Trigonal HAsS3 from first principles

The starting structure is that of LiAsO3 (R-3), with Li replaced by H and O replaced by S.

GPAW relaxed the cell in PBE+D3(BJ), with GPAW's PBE PAW data sets, plane waves to 800 eV, Gaussian smearing of 0.1 eV, D3(BJ) dispersion.

Computing times, on virtual CPUs of a shared server
Method | k-points | One run
PBE+D3(BJ) (GPAW) | 7×7×7 | 4.1 min on 4 CPUs
r2SCAN (VASP) | 7×7×7 | not given
One run is the wall time to compute the 10-atom cell from scratch, at fixed geometry with those k-points, plus any analysis of its bands, orbitals and charges, which differs between methods.

A machine-learned potential finds that this structure, once disturbed, distorts and gains at least 284 meV per atom. The formation energy's elemental references include the S8 molecule.

{"space_group": "R-3 (No. 148, hexagonal axes)", "abc_angstrom": [5.67, 5.67, 17.488], "angles": [90, 90, 120], "sites": [["H", "6c", 0, 0, 0.0705], ["S", "18f", 0.334, 0.0043, 0.2506], ["As", "6c", 0, 0, 0.3344]]}

As has 6 S at 2.39 Å; H has 3 S at 1.89 Å.

Property | PBE+D3(BJ)
Formation energy (eV/atom) | 0.161
Volume per atom (Å³) | 16.23

It has no band gap in PBE+D3(BJ). Local-orbital LDA in the program SIESTA has no result, as it relaxes the crystal to another structure.

At 0 K, local-orbital PBE+D3 in the program CP2K finds it unstable, with imaginary vibration at the zone centre (down to 1121i cm⁻¹). In PBE+D3(BJ) it is unstable against its elements.